Relaxed structures: AlSb

In AlSb, a fraction x of the Sb atoms was replaced by P. Every composition used one cell of 8 atoms with 4 of these sites, and the atoms and the lattice relaxed.

Al4Sb3P (P-43m), relaxed in LDA (CP2K):
{"group": "P-43m", "cell": {"a": 5.929}, "sites": [["Al", "4e", 0.2361, 0.2361, 0.7639], ["P", "1a", 0, 0, 0], ["Sb", "3c", 0, 0.5, 0.5]]}

Al4SbP3 (P-43m), relaxed in LDA (CP2K):
{"group": "P-43m", "cell": {"a": 5.595}, "sites": [["Al", "4e", 0.2372, 0.2372, 0.2372], ["P", "3d", 0, 0, 0.5], ["Sb", "1b", 0.5, 0.5, 0.5]]}
